Relaxed structures: Au3Sb2

In Au3Sb2, one Au atom in 18 (6-fold site) was replaced by Ga, Ag or Cd. All runs used one cell of 30 atoms, in which the atoms and the lattice relaxed.

Au3Sb2 (P21/c), relaxed in r2SCAN:
{"group": "P2_1/c", "cell": {"a": 4.24, "b": 8.422, "c": 6.986, "beta": 90.01}, "sites": [["Au", "2a", 0, 0, 0], ["Au", "4e", 0.4992, 0.6969, 0.4273], ["Sb", "4e", 0.0009, 0.1208, 0.6451]]}

Au3Sb2 (P21/c), relaxed in HSE03:
{"group": "P2_1/c", "cell": {"a": 4.326, "b": 8.262, "c": 6.964, "beta": 90.03}, "sites": [["Au", "2a", 0, 0, 0], ["Au", "4e", 0.4993, 0.6967, 0.5701], ["Sb", "4e", 0.0008, 0.1235, 0.3559]]}

Au3Sb2 (P21/c), relaxed in HSE06:
{"group": "P2_1/c", "cell": {"a": 4.314, "b": 8.272, "c": 6.94, "beta": 90.06}, "sites": [["Au", "2a", 0, 0, 0], ["Au", "4e", 0.4993, 0.6965, 0.5696], ["Sb", "4e", 0.0006, 0.1234, 0.3561]]}

Ga substituting for Au (6-fold site) in Au3Sb2 (P21/c), 1 in 18, relaxed in PBEsol:
{"group": "P-1", "cell": {"a": 8.043, "b": 8.186, "c": 11.113, "alpha": 83.51, "beta": 89.32, "gamma": 88.88}, "sites": [["Au", "1f", 0.5, 0, 0.5], ["Au", "2i", 0.0015, 0.3324, 0.663], ["Au", "2i", 0.1801, 0.799, 0.1418], ["Au", "2i", 0.181, 0.117, 0.8187], ["Au", "2i", 0.1996, 0.4515, 0.4751], ["Au", "2i", 0.3055, 0.1278, 0.3149], ["Au", "2i", 0.3062, 0.457, 0.9758], ["Au", "2i", 0.3075, 0.7871, 0.6445], ["Au", "2i", 0.4976, 0.3365, 0.1672], ["Ga", "1a", 0, 0, 0], ["Sb", "2i", 0.1285, 0.5681, 0.7822], ["Sb", "2i", 0.1305, 0.904, 0.4524], ["Sb", "2i", 0.1328, 0.2427, 0.1211], ["Sb", "2i", 0.3688, 0.2335, 0.6244], ["Sb", "2i", 0.3704, 0.5796, 0.283], ["Sb", "2i", 0.3742, 0.9026, 0.9535]]}

Ga substituting for Au (6-fold site) in Au3Sb2 (P21/c), 1 in 18, relaxed in r2SCAN:
{"group": "P-1", "cell": {"a": 8.194, "b": 8.261, "c": 11.142, "alpha": 82.19, "beta": 89.14, "gamma": 88.75}, "sites": [["Au", "1f", 0.5, 0, 0.5], ["Au", "2i", 0.0001, 0.3335, 0.6611], ["Au", "2i", 0.1813, 0.7958, 0.1405], ["Au", "2i", 0.1815, 0.1159, 0.8168], ["Au", "2i", 0.2044, 0.4476, 0.4738], ["Au", "2i", 0.3026, 0.4549, 0.9737], ["Au", "2i", 0.3033, 0.1209, 0.3123], ["Au", "2i", 0.305, 0.7843, 0.6444], ["Au", "2i", 0.4971, 0.3353, 0.1661], ["Ga", "1a", 0, 0, 0], ["Sb", "2i", 0.1218, 0.5659, 0.7808], ["Sb", "2i", 0.1251, 0.9018, 0.4534], ["Sb", "2i", 0.1276, 0.2432, 0.1213], ["Sb", "2i", 0.3754, 0.2322, 0.6248], ["Sb", "2i", 0.3761, 0.5781, 0.2816], ["Sb", "2i", 0.3768, 0.9034, 0.9529]]}

Ga substituting for Au (6-fold site) in Au3Sb2 (P21/c), 1 in 18, relaxed in HSE06:
{"group": "P-1", "cell": {"a": 7.968, "b": 8.281, "c": 11.313, "alpha": 83.8, "beta": 89.36, "gamma": 88.97}, "sites": [["Au", "1f", 0.5, 0, 0.5], ["Au", "2i", 0.0015, 0.3311, 0.6634], ["Au", "2i", 0.1822, 0.7978, 0.1409], ["Au", "2i", 0.1832, 0.1154, 0.8184], ["Au", "2i", 0.2025, 0.4512, 0.4753], ["Au", "2i", 0.3034, 0.4557, 0.9756], ["Au", "2i", 0.3046, 0.1252, 0.3138], ["Au", "2i", 0.3052, 0.7851, 0.6437], ["Au", "2i", 0.4979, 0.3368, 0.167], ["Ga", "1a", 0, 0, 0], ["Sb", "2i", 0.1279, 0.5669, 0.7825], ["Sb", "2i", 0.1299, 0.9044, 0.4526], ["Sb", "2i", 0.1316, 0.2439, 0.1228], ["Sb", "2i", 0.3698, 0.2331, 0.6245], ["Sb", "2i", 0.3711, 0.579, 0.2832], ["Sb", "2i", 0.3755, 0.9023, 0.9535]]}

Ag substituting for Au (6-fold site) in Au3Sb2 (P21/c), 1 in 18, relaxed in PBEsol:
{"group": "P-1", "cell": {"a": 7.959, "b": 8.222, "c": 11.185, "alpha": 83.96, "beta": 89.93, "gamma": 89.92}, "sites": [["Ag", "1a", 0, 0, 0], ["Au", "1f", 0.5, 0, 0.5], ["Au", "2i", 0.0014, 0.6674, 0.3314], ["Au", "2i", 0.1879, 0.4481, 0.4756], ["Au", "2i", 0.1903, 0.1157, 0.8077], ["Au", "2i", 0.1911, 0.7778, 0.138], ["Au", "2i", 0.3014, 0.1374, 0.3187], ["Au", "2i", 0.303, 0.7886, 0.6434], ["Au", "2i", 0.3035, 0.4663, 0.9849], ["Au", "2i", 0.4979, 0.6671, 0.8318], ["Sb", "2i", 0.1296, 0.906, 0.4503], ["Sb", "2i", 0.1304, 0.5695, 0.7874], ["Sb", "2i", 0.131, 0.2381, 0.1201], ["Sb", "2i", 0.3697, 0.5679, 0.2871], ["Sb", "2i", 0.3697, 0.9048, 0.9508], ["Sb", "2i", 0.3708, 0.2374, 0.6175]]}

Ag substituting for Au (6-fold site) in Au3Sb2 (P21/c), 1 in 18, relaxed in r2SCAN:
{"group": "P-1", "cell": {"a": 8.206, "b": 8.353, "c": 11.049, "alpha": 89.72, "beta": 81.84, "gamma": 89.68}, "sites": [["Ag", "1a", 0, 0, 0], ["Au", "1g", 0, 0.5, 0.5], ["Au", "2i", 0.1181, 0.1961, 0.8079], ["Au", "2i", 0.1222, 0.302, 0.3115], ["Au", "2i", 0.2169, 0.8028, 0.8576], ["Au", "2i", 0.2169, 0.698, 0.3581], ["Au", "2i", 0.332, 0.5011, 0.1669], ["Au", "2i", 0.3327, 0.9995, 0.6667], ["Au", "2i", 0.4493, 0.1952, 0.4755], ["Au", "2i", 0.4552, 0.3024, 0.9783], ["Sb", "2i", 0.0952, 0.6231, 0.0481], ["Sb", "2i", 0.0968, 0.8785, 0.5488], ["Sb", "2i", 0.2377, 0.3804, 0.6172], ["Sb", "2i", 0.2378, 0.1221, 0.1197], ["Sb", "2i", 0.4325, 0.8789, 0.2145], ["Sb", "2i", 0.4328, 0.6205, 0.7138]]}

Ag substituting for Au (6-fold site) in Au3Sb2 (P21/c), 1 in 18, relaxed in HSE06:
{"group": "P-1", "cell": {"a": 7.699, "b": 8.408, "c": 11.574, "alpha": 84.98, "beta": 89.79, "gamma": 89.87}, "sites": [["Ag", "1a", 0, 0, 0], ["Au", "1f", 0.5, 0, 0.5], ["Au", "2i", 0.0003, 0.3282, 0.671], ["Au", "2i", 0.1882, 0.4563, 0.4781], ["Au", "2i", 0.2009, 0.1129, 0.8068], ["Au", "2i", 0.2019, 0.7804, 0.1399], ["Au", "2i", 0.3003, 0.7781, 0.639], ["Au", "2i", 0.3011, 0.1285, 0.3143], ["Au", "2i", 0.3038, 0.4589, 0.9809], ["Au", "2i", 0.4985, 0.6656, 0.8304], ["Sb", "2i", 0.1319, 0.5669, 0.7881], ["Sb", "2i", 0.1322, 0.9061, 0.4505], ["Sb", "2i", 0.1338, 0.2404, 0.1212], ["Sb", "2i", 0.367, 0.2409, 0.6144], ["Sb", "2i", 0.3679, 0.5686, 0.2904], ["Sb", "2i", 0.3695, 0.9038, 0.9516]]}

Cd substituting for Au (6-fold site) in Au3Sb2 (P21/c), 1 in 18, relaxed in PBEsol:
{"group": "P-1", "cell": {"a": 7.817, "b": 8.675, "c": 10.665, "alpha": 94.07, "beta": 92.04, "gamma": 90.98}, "sites": [["Au", "1f", 0.5, 0, 0.5], ["Au", "2i", 0.0061, 0.3154, 0.3134], ["Au", "2i", 0.1593, 0.9664, 0.767], ["Au", "2i", 0.1861, 0.5019, 0.5157], ["Au", "2i", 0.2146, 0.2337, 0.123], ["Au", "2i", 0.2746, 0.2126, 0.6129], ["Au", "2i", 0.2777, 0.7649, 0.3638], ["Au", "2i", 0.3111, 0.5153, 0.9923], ["Au", "2i", 0.4872, 0.343, 0.8106], ["Cd", "1a", 0, 0, 0], ["Sb", "2i", 0.1242, 0.0435, 0.4116], ["Sb", "2i", 0.1304, 0.4284, 0.7801], ["Sb", "2i", 0.1528, 0.7436, 0.1232], ["Sb", "2i", 0.3526, 0.7692, 0.6186], ["Sb", "2i", 0.3632, 0.4266, 0.3098], ["Sb", "2i", 0.3815, 0.1022, 0.937]]}

Cd substituting for Au (6-fold site) in Au3Sb2 (P21/c), 1 in 18, relaxed in HSE03:
{"group": "P-1", "cell": {"a": 7.83, "b": 8.84, "c": 10.771, "alpha": 93.38, "beta": 92.04, "gamma": 90.27}, "sites": [["Au", "1f", 0.5, 0, 0.5], ["Au", "2i", 0.0075, 0.3162, 0.3159], ["Au", "2i", 0.1712, 0.9498, 0.7708], ["Au", "2i", 0.1887, 0.5069, 0.5121], ["Au", "2i", 0.2225, 0.2288, 0.1277], ["Au", "2i", 0.2723, 0.2148, 0.6125], ["Au", "2i", 0.2775, 0.7706, 0.3614], ["Au", "2i", 0.3062, 0.524, 0.9882], ["Au", "2i", 0.4865, 0.3419, 0.8146], ["Cd", "1a", 0, 0, 0], ["Sb", "2i", 0.124, 0.0465, 0.4146], ["Sb", "2i", 0.1314, 0.4285, 0.7776], ["Sb", "2i", 0.1476, 0.742, 0.126], ["Sb", "2i", 0.3593, 0.7651, 0.6133], ["Sb", "2i", 0.3637, 0.4296, 0.3064], ["Sb", "2i", 0.3799, 0.0999, 0.9382]]}

Cd substituting for Au (6-fold site) in Au3Sb2 (P21/c), 1 in 18, relaxed in HSE06:
{"group": "P-1", "cell": {"a": 7.818, "b": 8.855, "c": 10.734, "alpha": 93.03, "beta": 92.04, "gamma": 90.32}, "sites": [["Au", "1f", 0.5, 0, 0.5], ["Au", "2i", 0.0077, 0.3163, 0.3165], ["Au", "2i", 0.1732, 0.9473, 0.7712], ["Au", "2i", 0.1893, 0.5065, 0.5122], ["Au", "2i", 0.2225, 0.2281, 0.1284], ["Au", "2i", 0.2718, 0.2143, 0.6118], ["Au", "2i", 0.2769, 0.7706, 0.3612], ["Au", "2i", 0.3064, 0.5241, 0.9876], ["Au", "2i", 0.4865, 0.3411, 0.8147], ["Cd", "1a", 0, 0, 0], ["Sb", "2i", 0.1235, 0.0463, 0.4144], ["Sb", "2i", 0.1317, 0.4276, 0.7768], ["Sb", "2i", 0.1475, 0.7414, 0.125], ["Sb", "2i", 0.3607, 0.764, 0.6124], ["Sb", "2i", 0.3635, 0.4298, 0.3058], ["Sb", "2i", 0.3796, 0.0996, 0.9387]]}
